Relaxed structures: SrW2S6

In SrW2S6, a fraction x of the W atoms was replaced by Mo. Every composition used one cell of 18 atoms with 4 of these sites, and the atoms and the lattice relaxed.

Sr2MoW3S12 (C2), relaxed in PBEsol (VASP):
{"group": "C2", "cell": {"a": 13.8, "b": 10.682, "c": 5.854, "beta": 106.3}, "sites": [["Mo", "2a", 0, 0.6183, 0], ["S", "4c", 0.0946, 0.559, 0.7481], ["S", "4c", 0.0951, 0.9394, 0.7462], ["S", "4c", 0.0953, 0.0608, 0.2466], ["S", "4c", 0.0964, 0.4403, 0.2499], ["S", "4c", 0.1238, 0.2496, 0.7255], ["S", "4c", 0.124, 0.7511, 0.2228], ["Sr", "4c", 0.2494, 0.7497, 0.7491], ["W", "2a", 0, 0.882, 0], ["W", "2b", 0, 0.1178, 0.5], ["W", "2b", 0, 0.3822, 0.5]]}

SrMoWS6 (C2), relaxed in r2SCAN (VASP):
{"group": "C2", "cell": {"a": 5.957, "b": 10.725, "c": 6.755, "beta": 97.41}, "sites": [["Mo", "2b", 0, 0.3676, 0.5], ["S", "4c", 0.1057, 0.501, 0.2573], ["S", "4c", 0.1611, 0.8107, 0.3105], ["S", "4c", 0.1618, 0.1885, 0.3067], ["Sr", "2a", 0, 0.9991, 0], ["W", "2b", 0, 0.6329, 0.5]]}

SrMoWS6 (C2), relaxed in PBEsol (VASP):
{"group": "C2", "cell": {"a": 5.825, "b": 10.721, "c": 6.691, "beta": 98.98}, "sites": [["Mo", "2b", 0, 0.3686, 0.5], ["S", "4c", 0.0992, 0.5007, 0.2522], ["S", "4c", 0.1499, 0.1904, 0.3076], ["S", "4c", 0.1502, 0.8092, 0.3108], ["Sr", "2a", 0, 0.9994, 0], ["W", "2b", 0, 0.6316, 0.5]]}

Sr2Mo3WS12 (C2), unstable to distortion according to a learned potential, relaxed in PBEsol (VASP):
{"group": "C2", "cell": {"a": 13.674, "b": 10.755, "c": 5.796, "beta": 105.28}, "sites": [["Mo", "2a", 0, 0.6189, 0], ["Mo", "2b", 0, 0.1193, 0.5], ["Mo", "2b", 0, 0.3806, 0.5], ["S", "4c", 0.0945, 0.0592, 0.2414], ["S", "4c", 0.0955, 0.442, 0.2446], ["S", "4c", 0.0958, 0.558, 0.745], ["S", "4c", 0.0963, 0.9404, 0.7431], ["S", "4c", 0.1238, 0.7511, 0.2231], ["S", "4c", 0.124, 0.2496, 0.721], ["Sr", "4c", 0.2495, 0.2497, 0.2489], ["W", "2a", 0, 0.8814, 0]]}

SrMo2S6 (C2/m), relaxed in r2SCAN (VASP):
{"group": "C2/m", "cell": {"a": 5.91, "b": 10.798, "c": 6.748, "beta": 98.14}, "sites": [["Mo", "4h", 0, 0.3685, 0.5], ["S", "4i", 0.1041, 0.5, 0.2573], ["S", "8j", 0.1587, 0.1902, 0.3079], ["Sr", "2a", 0, 0, 0]]}

SrMo2S6 (C2/m), relaxed in PBEsol (VASP):
{"group": "C2/m", "cell": {"a": 5.767, "b": 10.788, "c": 6.681, "beta": 99.9}, "sites": [["Mo", "4h", 0, 0.3696, 0.5], ["S", "4i", 0.0973, 0.5, 0.2523], ["S", "8j", 0.1457, 0.1919, 0.3089], ["Sr", "2a", 0, 0, 0]]}
